Relaxed structures: Co4PdNi

In Co4PdNi, every Ni atom was replaced by Mn, Fe, Cu or Pt. Each began in the structure of Co4PdNi, and the atoms and the lattice relaxed within its symmetry.

Co4PdFe (Cm), spin-polarized, relaxed in PBEsol:
{"group": "Cm", "cell": {"a": 8.349, "b": 2.533, "c": 7.092, "beta": 114.72}, "sites": [["Co", "2a", 0.1682, 0.5, 0.8299], ["Co", "2a", 0.3302, 0, 0.1538], ["Co", "2a", 0.3377, 0, 0.6773], ["Co", "2a", 0.4997, 0.5, 0.5144], ["Fe", "2a", 0.4984, 0.5, 0.9899], ["Pd", "2a", 0.1657, 0.5, 0.3348]]}

Co4PdPt (Cm), held on the lattice of Co4PdNi, spin-polarized, relaxed in PBEsol:
{"group": "Cm", "cell": {"a": 8.328, "b": 2.529, "c": 7.034, "beta": 114.77}, "sites": [["Co", "2a", 0.0014, 0, 0.4881], ["Co", "2a", 0.1659, 0.5, 0.8326], ["Co", "2a", 0.1659, 0.5, 0.333], ["Co", "2a", 0.3342, 0, 0.1819], ["Pd", "2a", 0.3306, 0, 0.6543], ["Pt", "2a", 0.002, 0, 0.0101]]}
